Relaxed structures: SnPt3S4Se4

The amount of Cl in SnPt3S4Se4 was varied, by putting it in place of one S atom (site 2 of 2) in cells of 24 and 12 atoms. In each cell the atoms and the lattice relaxed.

Cl substituting for S (site 2 of 2) in SnPt3S4Se4 (P2/m), 12.5% Cl, spin-polarized, relaxed in rVV10 (VASP):
24
Lattice="-6.549 3.7361 0.0259 6.549 3.7361 -0.0259 0.0683 3.7361 -10.7965" pbc="T T T"
Se -2.191 7.472 -9.381
Se 4.379 7.472 -9.433
Se 1.327 5.598 -9.294
Se 1.327 9.346 -9.294
Cl 2.465 7.472 -6.744
S 2.179 3.736 -6.538
S 5.457 5.558 -6.515
S -1.092 5.65 -6.489
Pt 0.008 3.736 -5.344
Pt -3.245 5.641 -5.311
Pt 3.304 5.567 -5.337
Pt -0.084 7.472 -5.255
S -5.457 5.572 -4.151
S 1.092 5.637 -4.177
S -2.146 3.736 -4.143
S -2.391 7.472 -4.055
Se -1.214 1.866 -1.626
Se -1.214 5.606 -1.626
Se -4.24 3.736 -1.5
Se 2.313 3.736 -1.519
Pt -3.246 5.605 -0.051
Pt 3.303 5.604 -0.077
Sn 0.027 7.472 -0.068
Sn 0.022 3.736 -0.036

Cl substituting for S (site 2 of 2) in SnPt3S4Se4 (P2/m), 25% Cl, relaxed in rVV10 (VASP):
12
Lattice="0.0393 3.8021 0.0543 -6.4771 -0.0664 -0.0777 0.1521 0.1931 10.9422" pbc="T T T"
Se -5.352 1.746 1.429
Se -2.331 3.678 1.387
Cl -4.309 3.663 4.135
S -0.945 2.119 4.471
Pt -6.374 0.113 5.525
Pt -2.996 2.108 5.718
S -5.229 1.985 6.741
S -2.007 0.307 6.759
Se -1.088 2.059 9.305
Se -4.051 3.92 9.404
Pt -3.138 1.995 10.836
Sn 0.123 3.938 10.917
